Relaxed structures: SnSi3CGe3

The amount of As in SnSi3CGe3 was varied, by putting it in place of one Ge atom (next to 2 Si and 2 Sn) in cells of 32 and 16 atoms. In each cell the atoms and the lattice relaxed.

SnSi3CGe3 (Pm), relaxed in WC (GPAW):
{"group": "Pm", "cell": {"a": 6.6, "b": 3.764, "c": 6.732, "beta": 109.01}, "sites": [["C", "1b", 0.361, 0.5, 0.6044], ["Ge", "1a", 0.3665, 0, 0.1502], ["Ge", "1a", 0.8726, 0, 0.6189], ["Ge", "1b", 0.8976, 0.5, 0.1381], ["Si", "1a", 0, 0, 0.9901], ["Si", "1a", 0.4675, 0, 0.5262], ["Si", "1b", 0.045, 0.5, 0.514], ["Sn", "1b", 0.4898, 0.5, 0.9581]]}

SnSi3CGe3 (Pm), relaxed in LDA (CP2K):
{"group": "Pm", "cell": {"a": 6.534, "b": 3.718, "c": 6.625, "beta": 109.17}, "sites": [["C", "1b", 0.3617, 0.5, 0.6057], ["Ge", "1a", 0.3642, 0, 0.1458], ["Ge", "1a", 0.8751, 0, 0.6207], ["Ge", "1b", 0.8951, 0.5, 0.1366], ["Si", "1a", 0.4698, 0, 0.5229], ["Si", "1a", 0.9994, 0, 0.9923], ["Si", "1b", 0.0445, 0.5, 0.5136], ["Sn", "1b", 0.4902, 0.5, 0.9624]]}

As substituting for Ge (next to 2 Si and 2 Sn) in SnSi3CGe3 (Pm), 8.33% As, relaxed in PBEsol (VASP):
32
Lattice="4.4998 0 6.2437 -2.1849 7.5885 6.1974 -2.1849 -7.5885 6.1974" pbc="T T T"
As 0.18 0 2.309
Ge 2.239 0 5.436
Ge -1.044 -5.68 5.583
Ge -1.039 -1.874 5.568
Ge -1.039 1.874 5.568
Ge -1.044 5.68 5.583
Si 4.466 0 6.244
Si 1.158 -1.878 6.499
Si 1.158 1.878 6.499
C 1.046 -5.734 8.466
Ge -1.98 -3.77 8.461
C 1.063 -1.827 8.459
Ge -1.992 0 8.47
C 1.063 1.827 8.459
Ge -1.98 3.77 8.461
C 1.046 5.734 8.466
Si 0.321 -3.811 9.135
Si 0.308 0 9.095
Si 0.321 3.811 9.135
Sn 3.145 -1.962 9.275
Sn 3.145 1.962 9.275
Ge 0.036 0 11.613
Ge 0.033 -3.796 11.658
Ge 0.033 3.796 11.658
Si 2.26 -3.776 12.425
Si 2.239 0 12.436
Si 2.26 3.776 12.425
Si -1.03 -1.882 12.696
Si -1.03 1.882 12.696
Si -1.828 0 15.302
Sn 0.968 -1.885 15.478
Sn 0.968 1.885 15.478

As substituting for Ge (next to 2 Si and 2 Sn) in SnSi3CGe3 (Pm), 8.33% As, relaxed in LDA (CP2K):
32
Lattice="4.4268 0 6.1738 -2.1687 7.52 6.1419 -2.1687 -7.52 6.1419" pbc="T T T"
As 0.16 0 2.272
Ge 2.193 0 5.393
Ge -1.046 -5.628 5.516
Ge -1.046 -1.859 5.504
Ge -1.046 1.859 5.504
Ge -1.046 5.628 5.516
Si 4.401 0 6.156
Si 1.125 -1.865 6.432
Si 1.125 1.865 6.432
C 1.03 -5.676 8.385
Ge -2.005 -3.749 8.377
C 1.043 -1.808 8.377
Ge -2.007 0 8.39
C 1.043 1.808 8.377
Ge -2.005 3.749 8.377
C 1.03 5.676 8.385
Si 0.266 0 9.021
Si 0.268 -3.789 9.056
Si 0.268 3.789 9.056
Sn 3.104 -1.93 9.18
Sn 3.104 1.93 9.18
Ge 0.018 0 11.517
Ge 0.013 -3.764 11.554
Ge 0.013 3.764 11.554
Si 2.216 -3.745 12.296
Si 2.198 0 12.311
Si 2.216 3.745 12.296
Si -1.041 -1.869 12.572
Si -1.041 1.869 12.572
Si -1.84 0 15.175
Sn 0.956 -1.87 15.325
Sn 0.956 1.87 15.325

As substituting for Ge (next to 2 Si and 2 Sn) in SnSi3CGe3 (Pm), 16.7% As, relaxed in PBEsol (VASP):
16
Lattice="0 7.6278 0 2.1886 -3.8139 -6.1739 -6.6811 3.8139 -0.0408" pbc="T T T"
Si 2.168 3.814 -6.161
Si -1.149 1.928 -5.915
Si -1.149 5.7 -5.915
C -1.267 1.97 -3.957
Ge -4.288 3.814 -4.008
C -1.267 5.657 -3.957
As -4.313 7.628 -3.878
Si -1.92 0 -3.306
Si -2 3.814 -3.325
Sn 0.824 1.827 -3.152
Sn 0.824 5.801 -3.152
Ge -2.31 3.814 -0.801
Ge -2.255 7.628 -0.785
Ge -5.537 5.737 -0.653
Ge -5.537 9.519 -0.653
Si -0.08 3.814 -0.058

As substituting for Ge (next to 2 Si and 2 Sn) in SnSi3CGe3 (Pm), 16.7% As, relaxed in WC (GPAW):
16
Lattice="0 7.6452 0 2.1953 -3.8226 -6.1869 -6.6958 3.8226 -0.0388" pbc="T T T"
Si 2.174 3.823 -6.172
Si -1.149 1.934 -5.925
Si -1.149 5.711 -5.925
C -1.264 1.979 -3.965
Ge -4.302 3.823 -4.009
C -1.264 5.666 -3.965
As -4.323 7.645 -3.885
Si -1.924 0 -3.314
Si -2.001 3.823 -3.331
Sn 0.828 1.836 -3.16
Sn 0.828 5.81 -3.16
Ge -2.318 3.823 -0.803
Ge -2.261 7.645 -0.788
Ge -5.549 5.751 -0.656
Ge -5.549 9.54 -0.656
Si -0.083 3.823 -0.056

As substituting for Ge (next to 2 Si and 2 Sn) in SnSi3CGe3 (Pm), 16.7% As, relaxed in r2SCAN (VASP):
16
Lattice="0 7.6897 0 2.2003 -3.8448 -6.2006 -6.676 3.8448 -0.0265" pbc="T T T"
Si -1.136 1.958 -5.943
Si -1.136 5.732 -5.943
C -1.248 2.047 -3.983
Ge -4.314 3.845 -3.98
C -1.248 5.643 -3.983
As -4.29 7.69 -3.913
Si -1.918 0 -3.302
Si -2.012 3.845 -3.327
Sn 0.839 1.877 -3.168
Sn 0.839 5.813 -3.168
Ge -2.297 3.845 -0.775
Ge -2.249 7.69 -0.78
Ge -5.541 5.795 -0.649
Ge -5.541 9.584 -0.649
Si -0.004 0 -0.005
Si -0.072 3.845 -0.022

As substituting for Ge (next to 2 Si and 2 Sn) in SnSi3CGe3 (Pm), 16.7% As, relaxed in LDA (CP2K):
16
Lattice="0 7.5583 0 2.168 -3.7792 -6.1152 -6.5948 3.7792 -0.0321" pbc="T T T"
Si -1.131 1.916 -5.859
Si -1.131 5.643 -5.859
C -1.23 1.978 -3.92
Ge -4.26 3.779 -3.941
C -1.23 5.58 -3.92
As -4.251 7.558 -3.856
Si -1.881 0 -3.261
Si -1.982 3.779 -3.287
Sn 0.836 1.832 -3.116
Sn 0.836 5.726 -3.116
Ge -2.278 3.779 -0.78
Ge -2.235 7.558 -0.775
Ge -5.475 5.692 -0.647
Ge -5.475 9.424 -0.647
Si -0.081 3.779 -0.035
Si -0.021 7.558 -0.012
